Relaxed structures: W3MoS4Se4

In W3MoS4Se4, one S atom in 8 (site 1 of 4) was replaced by P or Cl. All runs used one cell of 24 atoms, in which the atoms and the lattice relaxed.

W3MoS4Se4 (Pm), relaxed in r2SCAN+D3(BJ) (VASP):
{"group": "Pm", "cell": {"a": 5.599, "b": 3.232, "c": 12.746, "beta": 90.0}, "sites": [["Mo", "1b", 0.1616, 0.5, 0.7473], ["S", "1a", 0.6672, 0, 0.3772], ["S", "1b", 0.1667, 0.5, 0.377], ["S", "1b", 0.8322, 0.5, 0.8684], ["S", "1b", 0.8322, 0.5, 0.6262], ["Se", "1a", 0.3337, 0, 0.6157], ["Se", "1a", 0.3338, 0, 0.8787], ["Se", "1a", 0.6674, 0, 0.1237], ["Se", "1b", 0.1665, 0.5, 0.124], ["W", "1a", 0.3339, 0, 0.2572], ["W", "1a", 0.6714, 0, 0.7473], ["W", "1b", 0.8334, 0.5, 0.2573]]}

W3MoS4Se4 (Pm), relaxed in rev-vdW-DF2 (VASP):
{"group": "Pm", "cell": {"a": 5.601, "b": 3.234, "c": 12.759, "beta": 90.0}, "sites": [["Mo", "1b", 0.1616, 0.5, 0.7474], ["S", "1a", 0.6672, 0, 0.3785], ["S", "1b", 0.1667, 0.5, 0.3782], ["S", "1b", 0.8325, 0.5, 0.8696], ["S", "1b", 0.8325, 0.5, 0.6251], ["Se", "1a", 0.3335, 0, 0.6143], ["Se", "1a", 0.3335, 0, 0.8802], ["Se", "1a", 0.6674, 0, 0.1222], ["Se", "1b", 0.1664, 0.5, 0.1225], ["W", "1a", 0.3339, 0, 0.2573], ["W", "1a", 0.6716, 0, 0.7474], ["W", "1b", 0.8333, 0.5, 0.2574]]}

P substituting for S (site 1 of 4) in W3MoS4Se4 (Pm), 1 in 8, relaxed in r2SCAN+D3(BJ) (VASP):
24
Lattice="-5.6217 3.2456 -0.0091 5.6217 3.2456 0.0091 -0.0208 -3.2456 -12.5707" pbc="T T T"
Se -1.898 0 -11.034
Se 3.723 0 -11.022
S 0.919 -1.621 -10.9
S 0.919 1.621 -10.9
Mo -0.932 -1.621 -9.359
W -3.802 0 -9.371
W 1.819 0 -9.355
Mo -0.932 1.621 -9.359
S -4.703 1.618 -7.83
S 0.919 1.628 -7.821
Se -1.915 0 -7.693
Se -1.904 3.246 -7.697
S 1.875 0 -4.776
S -0.929 1.619 -4.777
S 4.692 1.627 -4.768
P 1.882 3.246 -4.79
W 0.946 1.63 -3.276
W -1.872 3.246 -3.277
W 3.742 3.246 -3.267
W 0.946 4.861 -3.276
Se -0.939 1.633 -1.577
Se -3.739 3.246 -1.58
Se 1.872 3.246 -1.565
Se -0.939 4.858 -1.577

P substituting for S (site 1 of 4) in W3MoS4Se4 (Pm), 1 in 8, relaxed in rev-vdW-DF2 (VASP):
24
Lattice="-5.6224 3.2465 -0.009 5.6224 3.2465 0.009 -0.0205 -3.2465 -12.5834" pbc="T T T"
Se -1.896 0 -11.061
Se 3.725 0 -11.048
S 0.918 -1.621 -10.922
S 0.918 1.621 -10.922
Mo -0.932 -1.622 -9.364
W -3.802 0 -9.377
W 1.819 0 -9.36
Mo -0.932 1.622 -9.364
S -4.705 1.617 -7.819
S 0.918 1.629 -7.81
Se -1.914 0 -7.677
Se -1.902 3.247 -7.682
S 1.875 0 -4.802
S -0.93 1.62 -4.802
S 4.693 1.627 -4.793
P 1.883 3.247 -4.824
W 0.946 1.629 -3.286
W -1.873 3.247 -3.285
W 3.745 3.247 -3.276
W 0.946 4.864 -3.286
Se -0.938 1.633 -1.562
Se -3.74 3.247 -1.563
Se 1.872 3.247 -1.553
Se -0.938 4.86 -1.562

Cl substituting for S (site 1 of 4) in W3MoS4Se4 (Pm), 1 in 8, relaxed in r2SCAN+D3(BJ) (VASP):
24
Lattice="-5.5993 3.2319 0.0056 5.5993 3.2319 -0.0056 0.0127 -3.2319 -12.7341" pbc="T T T"
Se -1.859 0 -11.19
Se 3.737 0 -11.201
S 0.95 -1.616 -11.066
S 0.95 1.616 -11.066
Mo -0.892 -1.618 -9.518
W -3.751 0 -9.514
W 1.848 0 -9.521
Mo -0.892 1.618 -9.518
S -4.647 1.616 -7.968
S 0.952 1.616 -7.974
Se -1.855 0 -7.84
Se -1.858 3.232 -7.839
Cl 1.865 3.232 -4.891
S 1.869 0 -4.799
S -0.938 1.624 -4.804
S 4.661 1.608 -4.809
W 0.9 1.571 -3.264
W -1.863 3.232 -3.26
W 3.798 3.232 -3.266
W 0.9 4.893 -3.264
Se 1.87 3.232 -1.612
Se -0.927 1.613 -1.541
Se -3.739 3.232 -1.544
Se -0.927 4.851 -1.541

Cl substituting for S (site 1 of 4) in W3MoS4Se4 (Pm), 1 in 8, relaxed in rev-vdW-DF2 (VASP):
24
Lattice="-5.592 3.2281 0.0064 5.592 3.2281 -0.0064 0.0145 -3.2281 -12.7511" pbc="T T T"
Se -1.852 0 -11.228
Se 3.738 0 -11.24
S 0.949 -1.614 -11.099
S 0.949 1.614 -11.099
Mo -0.888 -1.617 -9.533
W -3.743 0 -9.529
W 1.85 0 -9.536
Mo -0.888 1.617 -9.533
S -4.639 1.614 -7.964
S 0.953 1.614 -7.971
Se -1.847 0 -7.831
Se -1.85 3.228 -7.83
Cl 1.856 3.228 -4.921
S 1.867 0 -4.828
S -0.937 1.619 -4.824
S 4.655 1.609 -4.831
W 0.911 1.581 -3.27
W -1.863 3.228 -3.265
W 3.766 3.228 -3.271
W 0.911 4.876 -3.27
Se 1.863 3.228 -1.572
Se -0.925 1.608 -1.524
Se -3.736 3.228 -1.521
Se -0.925 4.849 -1.524
